Relaxed structures: NbCr2

In NbCr2, one Cr atom in 16 was replaced by Cd, In or Bi. All runs used one cell of 24 atoms, in which the atoms and the lattice relaxed.

Cd substituting for Cr in NbCr2 (Fd-3m), 1 in 16, relaxed in r2SCAN (our DFT code):
{"group": "R-3m", "cell": {"a": 9.757, "c": 12.303}, "sites": [["Cd", "3a", 0, 0, 0], ["Cr", "9e", 0, 0.5, 0], ["Cr", "18g", 0, 0.2497, 0.5], ["Cr", "18h", 0.0871, 0.1743, 0.1759], ["Nb", "6c", 0, 0, 0.3786], ["Nb", "18h", 0.0053, 0.5026, 0.3755]]}

Cd substituting for Cr in NbCr2 (Fd-3m), 1 in 16, relaxed in PBEsol (our DFT code):
{"group": "R-3m", "cell": {"a": 9.697, "c": 12.218}, "sites": [["Cd", "3a", 0, 0, 0], ["Cr", "9e", 0, 0.5, 0], ["Cr", "18g", 0, 0.25, 0.5], ["Cr", "18h", 0.0869, 0.1737, 0.1759], ["Nb", "6c", 0, 0, 0.3787], ["Nb", "18h", 0.0051, 0.5025, 0.3755]]}

Cd substituting for Cr in NbCr2 (Fd-3m), 1 in 16, relaxed in OFR2 (VASP):
{"group": "R-3m", "cell": {"a": 9.687, "c": 12.217}, "sites": [["Cd", "3a", 0, 0, 0], ["Cr", "9e", 0, 0.5, 0], ["Cr", "18g", 0, 0.2498, 0.5], ["Cr", "18h", 0.0875, 0.175, 0.1762], ["Nb", "6c", 0, 0, 0.3787], ["Nb", "18h", 0.0053, 0.5026, 0.3755]]}

Cd substituting for Cr in NbCr2 (Fd-3m), 1 in 16, relaxed in HSE06 (our DFT code):
{"group": "R-3m", "cell": {"a": 9.68, "c": 12.285}, "sites": [["Cd", "3a", 0, 0, 0], ["Cr", "9e", 0, 0.5, 0], ["Cr", "18g", 0, 0.2491, 0.5], ["Cr", "18h", 0.0886, 0.1772, 0.1763], ["Nb", "6c", 0, 0, 0.3786], ["Nb", "18h", 0.0063, 0.5031, 0.3756]]}

Cd substituting for Cr in NbCr2 (Fd-3m), 1 in 16, relaxed in HISS (our DFT code):
{"group": "R-3m", "cell": {"a": 9.619, "c": 12.329}, "sites": [["Cd", "3a", 0, 0, 0], ["Cr", "9e", 0, 0.5, 0], ["Cr", "18g", 0, 0.2486, 0.5], ["Cr", "18h", 0.0897, 0.1795, 0.1757], ["Nb", "6c", 0, 0, 0.3788], ["Nb", "18h", 0.007, 0.5035, 0.3764]]}

In substituting for Cr in NbCr2 (Fd-3m), 1 in 16, relaxed in r2SCAN (our DFT code):
{"group": "R-3m", "cell": {"a": 9.786, "c": 12.278}, "sites": [["Cr", "9e", 0, 0.5, 0], ["Cr", "18g", 0, 0.2491, 0.5], ["Cr", "18h", 0.0876, 0.1752, 0.1763], ["In", "3a", 0, 0, 0], ["Nb", "6c", 0, 0, 0.3785], ["Nb", "18h", 0.0056, 0.5028, 0.3755]]}

In substituting for Cr in NbCr2 (Fd-3m), 1 in 16, relaxed in PBEsol (our DFT code):
{"group": "R-3m", "cell": {"a": 9.725, "c": 12.193}, "sites": [["Cr", "9e", 0, 0.5, 0], ["Cr", "18g", 0, 0.2494, 0.5], ["Cr", "18h", 0.0873, 0.1747, 0.1764], ["In", "3a", 0, 0, 0], ["Nb", "6c", 0, 0, 0.3785], ["Nb", "18h", 0.0054, 0.5027, 0.3756]]}

In substituting for Cr in NbCr2 (Fd-3m), 1 in 16, relaxed in OFR2 (VASP):
{"group": "R-3m", "cell": {"a": 9.715, "c": 12.187}, "sites": [["Cr", "9e", 0, 0.5, 0], ["Cr", "18g", 0, 0.2492, 0.5], ["Cr", "18h", 0.0879, 0.1758, 0.1766], ["In", "3a", 0, 0, 0], ["Nb", "6c", 0, 0, 0.3785], ["Nb", "18h", 0.0055, 0.5028, 0.3755]]}

In substituting for Cr in NbCr2 (Fd-3m), 1 in 16, relaxed in HSE06 (our DFT code):
{"group": "R-3m", "cell": {"a": 9.712, "c": 12.248}, "sites": [["Cr", "9e", 0, 0.5, 0], ["Cr", "18g", 0, 0.2485, 0.5], ["Cr", "18h", 0.0888, 0.1777, 0.1764], ["In", "3a", 0, 0, 0], ["Nb", "6c", 0, 0, 0.3784], ["Nb", "18h", 0.0067, 0.5034, 0.3753]]}

In substituting for Cr in NbCr2 (Fd-3m), 1 in 16, relaxed in HISS (our DFT code):
{"group": "R-3m", "cell": {"a": 9.653, "c": 12.281}, "sites": [["Cr", "9e", 0, 0.5, 0], ["Cr", "18g", 0, 0.2481, 0.5], ["Cr", "18h", 0.0897, 0.1794, 0.1757], ["In", "3a", 0, 0, 0], ["Nb", "6c", 0, 0, 0.3783], ["Nb", "18h", 0.0076, 0.5038, 0.3756]]}

Bi substituting for Cr in NbCr2 (Fd-3m), 1 in 16, relaxed in r2SCAN (our DFT code):
{"group": "R-3m", "cell": {"a": 9.84, "c": 12.268}, "sites": [["Bi", "3a", 0, 0, 0], ["Cr", "9e", 0, 0.5, 0], ["Cr", "18g", 0, 0.2475, 0.5], ["Cr", "18h", 0.0892, 0.1785, 0.1782], ["Nb", "6c", 0, 0, 0.3778], ["Nb", "18h", 0.0076, 0.5038, 0.3759]]}

Bi substituting for Cr in NbCr2 (Fd-3m), 1 in 16, relaxed in PBEsol (our DFT code):
{"group": "R-3m", "cell": {"a": 9.78, "c": 12.176}, "sites": [["Bi", "3a", 0, 0, 0], ["Cr", "9e", 0, 0.5, 0], ["Cr", "18g", 0, 0.2478, 0.5], ["Cr", "18h", 0.0888, 0.1776, 0.1784], ["Nb", "6c", 0, 0, 0.3779], ["Nb", "18h", 0.0073, 0.5037, 0.3759]]}

Bi substituting for Cr in NbCr2 (Fd-3m), 1 in 16, relaxed in OFR2 (VASP):
{"group": "R-3m", "cell": {"a": 9.774, "c": 12.167}, "sites": [["Bi", "3a", 0, 0, 0], ["Cr", "9e", 0, 0.5, 0], ["Cr", "18g", 0, 0.2475, 0.5], ["Cr", "18h", 0.0896, 0.1792, 0.1786], ["Nb", "6c", 0, 0, 0.3778], ["Nb", "18h", 0.0076, 0.5038, 0.3757]]}

Bi substituting for Cr in NbCr2 (Fd-3m), 1 in 16, relaxed in HSE06 (our DFT code):
{"group": "R-3m", "cell": {"a": 9.765, "c": 12.234}, "sites": [["Bi", "3a", 0, 0, 0], ["Cr", "9e", 0, 0.5, 0], ["Cr", "18g", 0, 0.2468, 0.5], ["Cr", "18h", 0.0907, 0.1814, 0.1779], ["Nb", "6c", 0, 0, 0.3778], ["Nb", "18h", 0.0085, 0.5042, 0.3756]]}

Bi substituting for Cr in NbCr2 (Fd-3m), 1 in 16, relaxed in HISS (our DFT code):
{"group": "R-3m", "cell": {"a": 9.709, "c": 12.261}, "sites": [["Bi", "3a", 0, 0, 0], ["Cr", "9e", 0, 0.5, 0], ["Cr", "18g", 0, 0.2464, 0.5], ["Cr", "18h", 0.0916, 0.1831, 0.1769], ["Nb", "6c", 0, 0, 0.3777], ["Nb", "18h", 0.0092, 0.5046, 0.3757]]}
